Relaxed structures: In3Ga3AsP5

In In3Ga3AsP5, every P atom was replaced by N or Sb. Each began in the structure of In3Ga3AsP5, and the atoms and the lattice relaxed within its symmetry.

In3Ga3AsP5 (Pm), relaxed in r2SCAN+D3(BJ):
{"group": "Pm", "cell": {"a": 6.901, "b": 12.175, "c": 6.902, "beta": 90.83}, "sites": [["As", "1a", 0.3225, 0, 0.3229], ["As", "1b", 0.8068, 0.5, 0.1916], ["Ga", "1a", 0.3271, 0, 0.6836], ["Ga", "1a", 0.6829, 0, 0.3278], ["Ga", "2c", 0.1705, 0.1593, 0.1711], ["Ga", "2c", 0.8263, 0.1545, 0.8266], ["In", "1b", 0.1867, 0.5, 0.1773], ["In", "1b", 0.8211, 0.5, 0.8115], ["In", "2c", 0.3202, 0.3218, 0.679], ["In", "2c", 0.6761, 0.3172, 0.3228], ["P", "1a", 0.6787, 0, 0.6789], ["P", "1b", 0.1919, 0.5, 0.8068], ["P", "2c", 0.1744, 0.1526, 0.8251], ["P", "2c", 0.3057, 0.3183, 0.3073], ["P", "2c", 0.6926, 0.3163, 0.6938], ["P", "2c", 0.8253, 0.1511, 0.174]]}

In3Ga3AsN5 (Pm), relaxed in PBEsol:
{"group": "Pm", "cell": {"a": 5.912, "b": 10.58, "c": 5.949, "beta": 91.32}, "sites": [["As", "1a", 0.806, 0, 0.207], ["As", "1b", 0.6724, 0.5, 0.6718], ["Ga", "1b", 0.2696, 0.5, 0.6776], ["Ga", "1b", 0.6673, 0.5, 0.2697], ["Ga", "2c", 0.1743, 0.348, 0.1751], ["Ga", "2c", 0.8364, 0.3216, 0.8436], ["In", "1a", 0.2483, 0, 0.1779], ["In", "1a", 0.8304, 0, 0.7711], ["In", "2c", 0.3159, 0.1796, 0.6866], ["In", "2c", 0.6739, 0.2103, 0.341], ["N", "1a", 0.2025, 0, 0.8065], ["N", "1b", 0.311, 0.5, 0.3054], ["N", "2c", 0.167, 0.3444, 0.831], ["N", "2c", 0.306, 0.1948, 0.3117], ["N", "2c", 0.6893, 0.1815, 0.7011], ["N", "2c", 0.8334, 0.3539, 0.1664]]}

In3Ga3AsN5 (Pm), relaxed in r2SCAN:
{"group": "Pm", "cell": {"a": 5.917, "b": 10.601, "c": 5.959, "beta": 91.34}, "sites": [["As", "1a", 0.8043, 0, 0.2071], ["As", "1b", 0.6728, 0.5, 0.6715], ["Ga", "1b", 0.2707, 0.5, 0.679], ["Ga", "1b", 0.6678, 0.5, 0.27], ["Ga", "2c", 0.1738, 0.3483, 0.1751], ["Ga", "2c", 0.8367, 0.3223, 0.8436], ["In", "1a", 0.2466, 0, 0.178], ["In", "1a", 0.8307, 0, 0.7714], ["In", "2c", 0.3164, 0.18, 0.687], ["In", "2c", 0.6738, 0.2103, 0.3409], ["N", "1a", 0.2037, 0, 0.806], ["N", "1b", 0.31, 0.5, 0.3039], ["N", "2c", 0.1671, 0.3447, 0.8312], ["N", "2c", 0.3054, 0.1952, 0.3115], ["N", "2c", 0.6908, 0.182, 0.7012], ["N", "2c", 0.8328, 0.354, 0.1661]]}

In3Ga3AsN5 (Pm), relaxed in r2SCAN+D3(BJ):
{"group": "Pm", "cell": {"a": 5.892, "b": 10.584, "c": 5.928, "beta": 91.31}, "sites": [["As", "1a", 0.8044, 0, 0.2081], ["As", "1b", 0.673, 0.5, 0.6722], ["Ga", "1b", 0.2702, 0.5, 0.6766], ["Ga", "1b", 0.6673, 0.5, 0.2702], ["Ga", "2c", 0.1738, 0.3483, 0.1749], ["Ga", "2c", 0.8367, 0.3223, 0.8434], ["In", "1a", 0.2479, 0, 0.1782], ["In", "1a", 0.8308, 0, 0.7708], ["In", "2c", 0.316, 0.1801, 0.6873], ["In", "2c", 0.674, 0.2104, 0.3408], ["N", "1a", 0.2041, 0, 0.8056], ["N", "1b", 0.3096, 0.5, 0.3049], ["N", "2c", 0.1675, 0.345, 0.8307], ["N", "2c", 0.3048, 0.1952, 0.311], ["N", "2c", 0.6907, 0.1819, 0.7021], ["N", "2c", 0.8328, 0.3543, 0.1665]]}

In3Ga3Sb5As (Pm), relaxed in PBEsol:
{"group": "Pm", "cell": {"a": 7.597, "b": 13.34, "c": 7.607, "beta": 91.1}, "sites": [["As", "1a", 0.324, 0, 0.3225], ["As", "1b", 0.8144, 0.5, 0.1893], ["Ga", "1a", 0.3227, 0, 0.6556], ["Ga", "1a", 0.6586, 0, 0.3212], ["Ga", "2c", 0.1799, 0.1471, 0.179], ["Ga", "2c", 0.8257, 0.1573, 0.8255], ["In", "1b", 0.1654, 0.5, 0.1845], ["In", "1b", 0.8192, 0.5, 0.8402], ["In", "2c", 0.3216, 0.3227, 0.6799], ["In", "2c", 0.6851, 0.3326, 0.3163], ["Sb", "1a", 0.6752, 0, 0.6736], ["Sb", "1b", 0.1887, 0.5, 0.8148], ["Sb", "2c", 0.177, 0.1508, 0.8239], ["Sb", "2c", 0.3101, 0.3183, 0.308], ["Sb", "2c", 0.6929, 0.323, 0.6898], ["Sb", "2c", 0.8235, 0.1545, 0.1771]]}

In3Ga3Sb5As (Pm), relaxed in r2SCAN:
{"group": "Pm", "cell": {"a": 7.626, "b": 13.381, "c": 7.631, "beta": 90.87}, "sites": [["As", "1a", 0.3229, 0, 0.3222], ["As", "1b", 0.8136, 0.5, 0.1896], ["Ga", "1a", 0.3234, 0, 0.6558], ["Ga", "1a", 0.6577, 0, 0.3214], ["Ga", "2c", 0.1793, 0.1469, 0.1787], ["Ga", "2c", 0.8266, 0.1571, 0.8251], ["In", "1b", 0.1646, 0.5, 0.184], ["In", "1b", 0.8206, 0.5, 0.8401], ["In", "2c", 0.3229, 0.3227, 0.6796], ["In", "2c", 0.6843, 0.3326, 0.3169], ["Sb", "1a", 0.6754, 0, 0.6738], ["Sb", "1b", 0.1896, 0.5, 0.8145], ["Sb", "2c", 0.1774, 0.1508, 0.8236], ["Sb", "2c", 0.309, 0.3181, 0.3076], ["Sb", "2c", 0.6939, 0.3228, 0.6908], ["Sb", "2c", 0.8228, 0.1543, 0.177]]}

In3Ga3Sb5As (Pm), relaxed in r2SCAN+D3(BJ):
{"group": "Pm", "cell": {"a": 7.578, "b": 13.331, "c": 7.583, "beta": 90.9}, "sites": [["As", "1a", 0.3227, 0, 0.3221], ["As", "1b", 0.8128, 0.5, 0.1901], ["Ga", "1a", 0.3234, 0, 0.6556], ["Ga", "1a", 0.6574, 0, 0.3213], ["Ga", "2c", 0.1792, 0.1467, 0.1788], ["Ga", "2c", 0.8268, 0.1569, 0.8251], ["In", "1b", 0.1645, 0.5, 0.1844], ["In", "1b", 0.8205, 0.5, 0.84], ["In", "2c", 0.323, 0.3225, 0.6796], ["In", "2c", 0.6841, 0.3325, 0.3167], ["Sb", "1a", 0.6757, 0, 0.674], ["Sb", "1b", 0.1904, 0.5, 0.8139], ["Sb", "2c", 0.178, 0.1507, 0.8234], ["Sb", "2c", 0.3083, 0.3179, 0.3069], ["Sb", "2c", 0.6946, 0.3226, 0.6912], ["Sb", "2c", 0.8224, 0.1542, 0.1775]]}
